Relaxed structures: BaMnO3

In BaMnO3, the spins of the Mn atoms were started parallel, alternating in sign from one plane of Mn to the next, or absent. The atoms, the lattice and the sizes of the moments relaxed in each state.

BaMnO3 (P63/mmc), spins ferromagnetic, unstable to distortion according to a learned potential, relaxed in PBEsol (VASP):
{"group": "P6_3/mmc", "cell": {"a": 5.671, "c": 4.852}, "sites": [["Ba", "2d", "1/3", "2/3", 0.75], ["Mn", "2a", 0, 0, 0], ["O", "6h", 0.149, 0.298, 0.25]]}

BaMnO3 (P63/mmc), spins alternating (0001) planes, relaxed in PBEsol (VASP):
{"group": "P6_3/mmc", "cell": {"a": 5.681, "c": 4.747}, "sites": [["Ba", "2c", "1/3", "2/3", 0.25], ["Mn", "2a", 0, 0, 0], ["O", "6h", 0.1497, 0.2995, 0.75]]}

BaMnO3 (P63/mmc), no spin, relaxed in PBEsol (VASP):
{"group": "P6_3/mmc", "cell": {"a": 5.635, "c": 4.722}, "sites": [["Ba", "2d", "1/3", "2/3", 0.75], ["Mn", "2a", 0, 0, 0], ["O", "6h", 0.1492, 0.2983, 0.25]]}
